Crystal record: Pd3NiSb12 (R-3)

The starting structure is that of Co3NiSb12 (R-3), with Co replaced by Pd.

Method
VASP relaxed the atoms and the lattice in PBE, with PBE PAW potentials (Ni_pv, Pd, Sb), a 520 eV cutoff, Gaussian smearing of 0.1 eV and 4×4×4 k-points along the computed cell's own vectors. The spins are collinear and spin–orbit coupling is left out, so no moment has an orbital part. An atom's moment is the part within a sphere round it, so the atoms' moments needn't add up to the cell's.

Computing times, on virtual CPUs of a shared Intel Xeon server
Method | k-points | Work | Runs | Total CPU time
PBE (VASP) | 4×4×4 | 1 cell of 16 atoms, relaxed | 2 | 28 min
A total includes any relaxation, mostly from another method's geometry, and further runs for band edges, spin states, other properties or references, whose cells and meshes can differ.

The PBE formation energy is against the pure elements, each relaxed by the same method, and has no fitted corrections. In a test on known compounds, such values lay typically 0.05 eV per atom from measured enthalpies, and over 0.18 in one case of ten. It doesn't show whether the crystal is stable against other compounds.

Results
Property | Method and value
Net spin moment of the 16-atom cell | PBE gives 0.00 μB
Formation energy | PBE gives −0.225 eV/atom
Volume | PBE gives 26.65 Å³ per atom

In PBE the state given has no atom with a moment of 0.1 μB or more, and no gap or one of under 0.1 eV. Its spins started with sizes of 1.5 μB on Ni. The crystal was relaxed from a start with parallel spins. No antiparallel start was tried, and one might keep its moments. The relaxation kept the symmetry of the atoms and their starting spins. Any distortions of under 0.02 Å were then averaged out.

Structure
The crystal is trigonal (R-3). Its 16-atom cell in extended XYZ format, in Å:
16
Lattice="6.6936 3.8645 2.7473 -6.6936 3.8645 2.7473 0 -7.7291 2.7473" pbc="T T T"
Ni 0 0 4.121
Pd 0 -3.865 1.374
Pd 3.347 1.932 1.374
Pd -3.347 1.932 1.374
Sb 4.368 1.337 3.807
Sb -4.368 -1.337 4.435
Sb -2.228 -0.124 2.776
Sb 2.228 0.124 5.466
Sb -1.026 -4.451 3.807
Sb 1.026 4.451 4.435
Sb 1.007 1.992 2.776
Sb -1.007 -1.992 5.466
Sb -3.342 3.114 3.807
Sb 3.342 -3.114 4.435
Sb 1.222 -1.868 2.776
Sb -1.222 1.868 5.466

Spin moments in μB, in the same order of atoms:
PBE: 0.00 0.00 0.00 0.00 0.00 0.00 0.00 0.00 0.00 0.00 0.00 0.00 0.00 0.00 0.00 0.00